Relaxed structures: Ge9C

Films of Ge9C with (100) faces were cut to different thicknesses. Each has the bulk's composition, and bare surfaces. The in-plane lattice was held at the bulk's, and all atoms relaxed.

Ge9C (Imm2), relaxed in r2SCAN:
{"group": "Imm2", "cell": {"a": 3.86, "b": 19.354, "c": 5.442}, "sites": [["C", "2b", 0, 0.5, 0.7636], ["Ge", "2a", 0, 0, 0.0634], ["Ge", "4d", 0, 0.0926, 0.7527], ["Ge", "4d", 0, 0.2006, 0.9814], ["Ge", "4d", 0, 0.3074, 0.7455], ["Ge", "4d", 0, 0.4162, 0.982]]}

The (100) surface of Ge9C (Imm2), 3.8 Å film, relaxed in r2SCAN:
20
Lattice="5.442 0 0 0 19.3545 0 0 0 14.925" pbc="T T F"
Ge 3.847 7.623 5.971
Ge 3.847 11.731 5.971
Ge 3.904 3.614 6.147
Ge 3.904 15.741 6.147
Ge 2.86 9.677 6.943
Ge 2.925 5.619 7.151
Ge 2.925 13.736 7.151
C 3.815 0 7.367
Ge 0.272 7.968 7.444
Ge 0.272 11.386 7.444
Ge 2.993 1.709 7.481
Ge 2.993 17.645 7.481
C 1.094 9.677 7.558
Ge 0.204 4.059 7.774
Ge 0.204 15.296 7.774
Ge 0.139 0 7.982
Ge 1.183 6.063 8.778
Ge 1.183 13.291 8.778
Ge 1.126 2.054 8.954
Ge 1.126 17.301 8.954

The (100) surface of Ge9C (Imm2), 3.8 Å film, relaxed in PBEsol:
20
Lattice="5.4378 0 0 0 19.3513 0 0 0 14.925" pbc="T T F"
Ge 3.839 7.609 6.012
Ge 3.839 11.742 6.012
Ge 3.873 3.629 6.097
Ge 3.873 15.722 6.097
Ge 2.886 9.676 7.01
Ge 2.924 5.598 7.207
Ge 2.924 13.753 7.207
C 3.823 0 7.318
Ge 3.002 1.71 7.444
Ge 3.002 17.641 7.444
Ge 0.283 7.965 7.481
Ge 0.283 11.386 7.481
C 1.104 9.676 7.607
Ge 0.205 4.078 7.718
Ge 0.205 15.274 7.718
Ge 0.167 0 7.915
Ge 1.154 6.046 8.828
Ge 1.154 13.305 8.828
Ge 1.12 2.067 8.913
Ge 1.12 17.285 8.913

The (100) surface of Ge9C (Imm2), 5.8 Å film, relaxed in r2SCAN:
30
Lattice="5.442 0 0 0 19.3545 0 0 0 16.8499" pbc="T T F"
Ge 4.26 3.542 6.013
Ge 4.26 15.812 6.013
Ge 4.339 7.802 6.259
Ge 4.339 11.553 6.259
C 3.401 0 6.814
Ge 2.706 1.749 6.827
Ge 3.19 5.644 6.807
Ge 3.19 13.711 6.807
Ge 2.706 17.605 6.827
Ge 2.862 9.677 6.975
Ge 4.591 0 8.425
Ge 0.772 1.957 8.425
Ge 4.962 4.184 8.425
Ge 1.36 5.849 8.425
Ge 0.209 8.071 8.425
C 1.447 9.677 8.425
Ge 0.209 11.283 8.425
Ge 1.36 13.505 8.425
Ge 4.962 15.171 8.425
Ge 0.772 17.397 8.425
Ge 2.862 9.677 9.875
C 3.401 0 10.036
Ge 2.706 1.749 10.023
Ge 3.19 5.644 10.043
Ge 3.19 13.711 10.043
Ge 2.706 17.605 10.023
Ge 4.339 7.802 10.591
Ge 4.339 11.553 10.591
Ge 4.26 3.542 10.837
Ge 4.26 15.812 10.837

The (100) surface of Ge9C (Imm2), 5.8 Å film, relaxed in PBEsol:
30
Lattice="5.4378 0 0 0 19.3513 0 0 0 16.8499" pbc="T T F"
Ge 4.293 3.497 6.038
Ge 4.293 15.854 6.038
Ge 4.366 7.809 6.255
Ge 4.366 11.542 6.255
C 3.333 0 6.806
Ge 3.222 5.64 6.806
Ge 3.222 13.712 6.806
Ge 2.682 1.767 6.889
Ge 2.682 17.584 6.889
Ge 2.883 9.676 6.995
Ge 4.515 0 8.425
Ge 0.678 1.987 8.425
Ge 4.937 4.26 8.425
Ge 1.383 5.867 8.425
Ge 0.216 8.082 8.425
C 1.456 9.676 8.425
Ge 0.216 11.27 8.425
Ge 1.383 13.485 8.425
Ge 4.937 15.091 8.425
Ge 0.678 17.364 8.425
Ge 2.883 9.676 9.855
C 3.333 0 10.044
Ge 2.682 1.767 9.961
Ge 3.222 5.64 10.044
Ge 3.222 13.712 10.044
Ge 2.682 17.584 9.961
Ge 4.366 7.809 10.595
Ge 4.366 11.542 10.595
Ge 4.293 3.497 10.812
Ge 4.293 15.854 10.812

The (100) surface of Ge9C (Imm2), 7.7 Å film, relaxed in r2SCAN:
40
Lattice="5.442 0 0 0 19.3545 0 0 0 18.7749" pbc="T T F"
Ge 4.263 3.609 5.922
Ge 4.263 15.745 5.922
Ge 4.134 7.856 6.24
Ge 4.134 11.499 6.24
Ge 3.142 5.633 6.805
Ge 3.142 13.722 6.805
Ge 2.945 1.695 6.868
Ge 2.945 17.659 6.868
C 3.749 0 7.064
Ge 2.695 9.677 7.165
Ge 5.231 3.987 8.266
Ge 5.231 15.368 8.266
Ge 1.141 1.911 8.42
Ge 1.308 5.882 8.383
Ge 0.051 8.023 8.373
Ge 0.051 11.331 8.373
Ge 1.308 13.472 8.383
Ge 1.141 17.443 8.42
Ge 5.043 0 8.487
C 1.222 9.677 8.521
C 3.943 0 10.254
Ge 2.322 9.677 10.288
Ge 2.772 1.654 10.402
Ge 4.029 3.795 10.392
Ge 3.862 7.766 10.355
Ge 3.862 11.588 10.355
Ge 4.029 15.56 10.392
Ge 2.772 17.701 10.402
Ge 2.51 5.691 10.509
Ge 2.51 13.664 10.509
Ge 5.416 0 11.609
C 1.028 9.677 11.711
Ge 0.224 7.982 11.907
Ge 0.224 11.372 11.907
Ge 0.421 4.045 11.97
Ge 0.421 15.31 11.97
Ge 1.413 1.822 12.535
Ge 1.413 17.533 12.535
Ge 1.542 6.068 12.853
Ge 1.542 13.286 12.853

The (100) surface of Ge9C (Imm2), 7.7 Å film, relaxed in PBEsol:
40
Lattice="5.4378 0 0 0 19.3513 0 0 0 18.7749" pbc="T T F"
Ge 4.271 3.602 5.886
Ge 4.271 15.75 5.886
Ge 4.155 7.874 6.275
Ge 4.155 11.478 6.275
Ge 3.182 5.628 6.832
Ge 3.182 13.724 6.832
Ge 2.936 1.719 6.859
Ge 2.936 17.632 6.859
C 3.696 0 7.055
Ge 2.715 9.676 7.234
Ge 5.188 4.029 8.242
Ge 5.188 15.323 8.242
Ge 1.112 1.937 8.396
Ge 1.32 5.888 8.388
Ge 0.056 8.032 8.418
Ge 0.056 11.319 8.418
Ge 1.32 13.463 8.388
Ge 1.112 17.414 8.396
Ge 5.023 0 8.457
C 1.224 9.676 8.57
C 3.943 0 10.205
Ge 2.304 9.676 10.317
Ge 2.775 1.644 10.357
Ge 4.038 3.787 10.387
Ge 3.831 7.738 10.379
Ge 3.831 11.613 10.379
Ge 4.038 15.564 10.387
Ge 2.775 17.707 10.357
Ge 2.469 5.647 10.533
Ge 2.469 13.704 10.533
Ge 5.434 0 11.541
C 0.977 9.676 11.72
Ge 0.463 4.048 11.943
Ge 0.217 7.956 11.916
Ge 0.217 11.395 11.916
Ge 0.463 15.303 11.943
Ge 1.436 1.802 12.5
Ge 1.436 17.549 12.5
Ge 1.552 6.074 12.889
Ge 1.552 13.277 12.889
